Triclinic IBrCl2 from first principles

The starting structure is a calculated one, made by putting other elements into a structure from the Materials Project or the Crystallography Open Database and relaxing it with the learned potential PET-OMat.

Method
The geometry is from HSE06+D3 (VASP, 370 eV cutoff) under symmetry constraints. Values from r2SCAN+D3(BJ) (our DFT code) and the machine-learned potential MACE-MPA-0+D3(BJ) follow a separate relaxation.

Computing times, on virtual CPUs of a shared AMD EPYC server
Method | k-points | One run
HSE06+D3 (VASP) | 3×3×2 | not given
r2SCAN+D3(BJ) (our DFT code) | 5×5×3 | 68 s on 1 CPU
r2SCAN+D4 (VASP) | 5×5×3 | not given
DD-r2SCANH (VASP) | 3×3×2 | not given
MACE-MPA-0+D3(BJ) | n/a | under 1 s on 1 CPU
One run is the wall time to compute the 8-atom cell from scratch, at fixed geometry with those k-points, plus any analysis of its bands, orbitals and charges, which differs between methods. One run of DD-r2SCANH (VASP) leaves out the run for its permittivity. Semilocal runs correct the energies, forces and stresses of HSE06+D3 (VASP) for a coarse k-mesh, and a single run's time leaves them out.

Spin-orbit coupling is left out of the properties listed below, though the crystal holds I. The formation energy's elemental references include the Br2 molecule and the I2 molecule. HSE06+D3 (VASP): In tests on layered crystals, this functional mostly had a layer's own lattice within 1%, but put the layers 2 to 3% too far apart. The HSE06+D3 k-mesh is coarse, which can put its gap about 0.05 eV off.

Structure
The crystal is triclinic (P-1). Its primitive cell in POSCAR format:
IBrCl2
1.0
5.6164 -0.0988 0.0027
0.7182 5.9877 0.0417
1.3137 2.3503 8.4008
Cl Br I
4 2 2
Direct
0.1175 0.7726 0.8697
0.8825 0.2274 0.1303
0.4565 0.7747 0.1928
0.5435 0.2253 0.8072
0.2355 0.2417 0.4478
0.7645 0.7583 0.5522
0.1868 0.5069 0.1769
0.8132 0.4931 0.8231

Properties
Band gap (eV): HSE06+D3 gives 2.71, r2SCAN+D3(BJ) gives 1.64
Formation energy (eV/atom): r2SCAN+D3(BJ) gives −0.405, MACE-MPA-0+D3(BJ) gives −0.535
Volume per atom (Å³): HSE06+D3 gives 35.32, r2SCAN+D3(BJ) gives 31.90, MACE-MPA-0+D3(BJ) gives 34.05
Bulk modulus (GPa): MACE-MPA-0+D3(BJ) gives 8

In HSE06+D3 the gap is indirect. The hybrid DD-r2SCANH in the program VASP disagrees on the band gap, giving 3.68 eV. LDA in the program VASP disagrees on the volume per atom, giving 28.37 Å³.

Stability
At 0 K, HSE06+D3 finds no imaginary vibration at the zone centre.